Relaxed structures: ErTaO4

In ErTaO4, every Ta atom was replaced by V, Nb or Sb. Each began in the structure of ErTaO4, and the atoms and the lattice relaxed within its symmetry.

ErVO4 (I-4m2), held on the lattice of ErTaO4, spin-polarized, relaxed in PBEsol (VASP):
{"group": "I-4m2", "cell": {"a": 3.987, "c": 10.913}, "sites": [["Er", "2a", 0, 0, 0], ["O", "4e", 0, 0, 0.2274], ["O", "4f", 0, 0.5, 0.581], ["V", "2d", 0, 0.5, 0.75]]}
